Relaxed structures: Pb3MgO4

In Pb3MgO4, every Mg atom was replaced by Zn or Hg. Each began in the structure of Pb3MgO4, and the atoms and the lattice relaxed within its symmetry.

Pb3MgO4 (P4/mmm), unstable to distortion according to a learned potential, relaxed in rVV10:
{"group": "P4/mmm", "cell": {"a": 3.547, "c": 11.029}, "sites": [["Mg", "1a", 0, 0, 0], ["O", "1c", 0.5, 0.5, 0], ["O", "1d", 0.5, 0.5, 0.5], ["O", "2g", 0, 0, 0.1797], ["Pb", "1b", 0, 0, 0.5], ["Pb", "2h", 0.5, 0.5, 0.2155]]}
